Relaxed structures: BaPbSn2O6

In BaPbSn2O6, one Sn atom in 6 was replaced by Sc or Ta. All runs used one cell of 30 atoms, in which the atoms and the lattice relaxed.

Sc substituting for Sn in BaPbSn2O6 (I-42m), 1 in 6, spin-polarized, relaxed in PBE (VASP):
{"group": "I-4", "cell": {"a": 5.843, "c": 25.218}, "sites": [["Ba", "2d", 0, 0.5, 0.75], ["Ba", "4f", 0, 0.5, 0.0824], ["O", "4e", 0, 0, 0.0843], ["O", "4e", 0, 0, 0.2504], ["O", "4e", 0, 0, 0.4157], ["O", "8g", 0.2029, 0.2962, 0.1717], ["O", "8g", 0.2044, 0.2944, 0.8369], ["O", "8g", 0.2045, 0.71, 0.9957], ["Pb", "2c", 0, 0.5, 0.25], ["Pb", "4f", 0, 0.5, 0.5792], ["Sc", "2b", 0, 0, 0.5], ["Sn", "2a", 0, 0, 0], ["Sn", "4e", 0, 0, 0.1669], ["Sn", "4e", 0, 0, 0.3339]]}

Ta substituting for Sn in BaPbSn2O6 (I-42m), 1 in 6, relaxed in PBE (VASP):
{"group": "I-4", "cell": {"a": 5.882, "c": 25.309}, "sites": [["Ba", "2d", 0, 0.5, 0.75], ["Ba", "4f", 0, 0.5, 0.0819], ["O", "4e", 0, 0, 0.0811], ["O", "4e", 0, 0, 0.2499], ["O", "4e", 0, 0, 0.4204], ["O", "8g", 0.2041, 0.7053, 0.6612], ["O", "8g", 0.2088, 0.7096, 0.3327], ["O", "8g", 0.234, 0.2503, 0.5004], ["Pb", "2c", 0, 0.5, 0.25], ["Pb", "4f", 0, 0.5, 0.5885], ["Sn", "2a", 0, 0, 0], ["Sn", "4e", 0, 0, 0.166], ["Sn", "4e", 0, 0, 0.3339], ["Ta", "2b", 0, 0, 0.5]]}
